Relaxed structures: NbRuCo

The outermost plane of Co on both faces of a (11-20) film of NbRuCo was replaced by Al, Ni or Cu. The film has 24 atoms in its cell. They relaxed, at the in-plane lattice that an earlier step gave it.

A (11-20) film of NbRuCo, about 8 Å thick, relaxed in PBEsol:
24
Lattice="5.2691 0 0 0 7.2742 0 0 0 19.2987" pbc="T T F"
Nb 3.952 1.185 6.549
Co 1.317 1.304 6.524
Co 3.952 5.97 6.524
Nb 1.317 6.089 6.549
Ru 0 3.637 6.654
Ru 2.635 3.637 6.654
Ru 0 0 8.545
Ru 2.635 0 8.545
Nb 1.317 2.445 8.588
Co 3.952 2.358 8.6
Nb 3.952 4.829 8.588
Co 1.317 4.917 8.6
Nb 3.952 1.192 10.711
Co 1.317 1.28 10.698
Co 3.952 5.995 10.698
Nb 1.317 6.082 10.711
Ru 0 3.637 10.754
Ru 2.635 3.637 10.754
Ru 0 0 12.645
Ru 2.635 0 12.645
Nb 1.317 2.452 12.749
Nb 3.952 4.822 12.749
Co 3.952 2.333 12.774
Co 1.317 4.941 12.774

A (11-20) film of NbRuCo, about 8 Å thick, relaxed in r2SCAN:
24
Lattice="5.2691 0 0 0 7.2742 0 0 0 19.2987" pbc="T T F"
Nb 3.952 1.181 6.528
Co 1.317 1.305 6.503
Co 3.952 5.969 6.503
Nb 1.317 6.094 6.528
Ru 0 3.637 6.628
Ru 2.635 3.637 6.628
Ru 0 0 8.541
Ru 2.635 0 8.541
Nb 1.317 2.446 8.58
Co 3.952 2.355 8.591
Nb 3.952 4.828 8.58
Co 1.317 4.92 8.591
Nb 3.952 1.191 10.718
Co 1.317 1.283 10.708
Co 3.952 5.992 10.708
Nb 1.317 6.083 10.718
Ru 0 3.637 10.758
Ru 2.635 3.637 10.758
Ru 0 0 12.67
Ru 2.635 0 12.67
Co 3.952 2.332 12.796
Nb 1.317 2.456 12.771
Nb 3.952 4.818 12.771
Co 1.317 4.942 12.796

A (11-20) film of NbRuCo, about 8 Å thick, with Al for the outermost Co, relaxed in PBEsol:
24
Lattice="5.2691 0 0 0 7.2742 0 0 0 19.2463" pbc="T T F"
Al 1.317 1.626 5.694
Al 3.952 5.648 5.694
Nb 3.952 1.168 6.607
Ru 0 3.637 6.58
Ru 2.635 3.637 6.58
Nb 1.317 6.106 6.607
Nb 1.317 2.34 8.479
Nb 3.952 4.935 8.479
Co 3.952 2.414 8.576
Co 1.317 4.86 8.576
Ru 0 0 8.654
Ru 2.635 0 8.654
Ru 0 3.637 10.593
Ru 2.635 3.637 10.593
Co 1.317 1.223 10.67
Co 3.952 6.052 10.67
Nb 3.952 1.297 10.767
Nb 1.317 5.977 10.767
Nb 1.317 2.469 12.639
Nb 3.952 4.805 12.639
Ru 0 0 12.666
Ru 2.635 0 12.666
Al 3.952 2.011 13.552
Al 1.317 5.263 13.552

A (11-20) film of NbRuCo, about 8 Å thick, with Al for the outermost Co, relaxed in r2SCAN:
24
Lattice="5.2691 0 0 0 7.2742 0 0 0 19.2463" pbc="T T F"
Al 1.317 1.641 5.658
Al 3.952 5.633 5.658
Ru 0 3.637 6.548
Ru 2.635 3.637 6.548
Nb 3.952 1.155 6.589
Nb 1.317 6.119 6.589
Nb 1.317 2.342 8.473
Nb 3.952 4.933 8.473
Ru 0 0 8.648
Ru 2.635 0 8.648
Co 3.952 2.412 8.56
Co 1.317 4.862 8.56
Ru 0 3.637 10.598
Ru 2.635 3.637 10.598
Co 1.317 1.225 10.686
Co 3.952 6.049 10.686
Nb 3.952 1.296 10.773
Nb 1.317 5.979 10.773
Ru 0 0 12.698
Ru 2.635 0 12.698
Nb 1.317 2.482 12.657
Nb 3.952 4.792 12.657
Al 3.952 1.996 13.589
Al 1.317 5.278 13.589

A (11-20) film of NbRuCo, about 8 Å thick, with Ni for the outermost Co, relaxed in PBEsol:
24
Lattice="5.2691 0 0 0 7.2742 0 0 0 19.2463" pbc="T T F"
Ni 1.317 1.296 6.45
Nb 3.952 1.254 6.528
Nb 1.317 6.021 6.528
Ni 3.952 5.979 6.45
Ru 0 3.637 6.628
Ru 2.635 3.637 6.628
Ru 0 0 8.514
Ru 2.635 0 8.514
Co 3.952 2.368 8.593
Nb 1.317 2.458 8.564
Nb 3.952 4.816 8.564
Co 1.317 4.906 8.593
Nb 3.952 1.179 10.682
Co 1.317 1.269 10.653
Ru 0 3.637 10.733
Ru 2.635 3.637 10.733
Co 3.952 6.006 10.653
Nb 1.317 6.095 10.682
Ru 0 0 12.618
Ru 2.635 0 12.618
Nb 1.317 2.383 12.718
Nb 3.952 4.891 12.718
Ni 3.952 2.342 12.796
Ni 1.317 4.933 12.796

A (11-20) film of NbRuCo, about 8 Å thick, with Ni for the outermost Co, relaxed in r2SCAN:
24
Lattice="5.2691 0 0 0 7.2742 0 0 0 19.2463" pbc="T T F"
Ni 1.317 1.296 6.431
Ni 3.952 5.978 6.431
Nb 3.952 1.249 6.506
Nb 1.317 6.025 6.506
Ru 0 3.637 6.601
Ru 2.635 3.637 6.601
Ru 0 0 8.511
Ru 2.635 0 8.511
Co 3.952 2.366 8.58
Nb 1.317 2.457 8.557
Nb 3.952 4.817 8.557
Co 1.317 4.909 8.58
Nb 3.952 1.18 10.689
Co 1.317 1.271 10.667
Ru 0 3.637 10.735
Ru 2.635 3.637 10.735
Co 3.952 6.003 10.667
Nb 1.317 6.094 10.689
Ru 0 0 12.645
Ru 2.635 0 12.645
Nb 1.317 2.388 12.74
Nb 3.952 4.886 12.74
Ni 3.952 2.341 12.816
Ni 1.317 4.933 12.816

A (11-20) film of NbRuCo, about 8 Å thick, with Cu for the outermost Co, relaxed in PBEsol:
24
Lattice="5.2691 0 0 0 7.2742 0 0 0 19.2463" pbc="T T F"
Cu 1.317 1.468 5.984
Cu 3.952 5.806 5.984
Nb 3.952 1.156 6.622
Ru 0 3.637 6.6
Ru 2.635 3.637 6.6
Nb 1.317 6.118 6.622
Nb 1.317 2.381 8.46
Nb 3.952 4.894 8.46
Ru 0 0 8.637
Ru 2.635 0 8.637
Co 3.952 2.382 8.609
Co 1.317 4.892 8.609
Co 1.317 1.255 10.637
Ru 0 3.637 10.609
Ru 2.635 3.637 10.609
Co 3.952 6.019 10.637
Nb 3.952 1.256 10.786
Nb 1.317 6.018 10.786
Ru 0 0 12.646
Ru 2.635 0 12.646
Nb 1.317 2.481 12.624
Nb 3.952 4.793 12.624
Cu 3.952 2.169 13.262
Cu 1.317 5.105 13.262

A (11-20) film of NbRuCo, about 8 Å thick, with Cu for the outermost Co, relaxed in r2SCAN:
24
Lattice="5.2691 0 0 0 7.2742 0 0 0 19.2463" pbc="T T F"
Cu 1.317 1.484 5.914
Cu 3.952 5.79 5.914
Nb 3.952 1.129 6.61
Ru 0 3.637 6.57
Ru 2.635 3.637 6.57
Nb 1.317 6.146 6.61
Nb 1.317 2.377 8.444
Nb 3.952 4.897 8.444
Ru 0 0 8.641
Ru 2.635 0 8.641
Co 3.952 2.378 8.597
Co 1.317 4.896 8.597
Co 1.317 1.259 10.649
Ru 0 3.637 10.606
Ru 2.635 3.637 10.606
Co 3.952 6.015 10.649
Nb 3.952 1.26 10.802
Nb 1.317 6.014 10.802
Nb 1.317 2.509 12.637
Nb 3.952 4.766 12.637
Ru 0 0 12.677
Ru 2.635 0 12.677
Cu 3.952 2.153 13.333
Cu 1.317 5.122 13.333
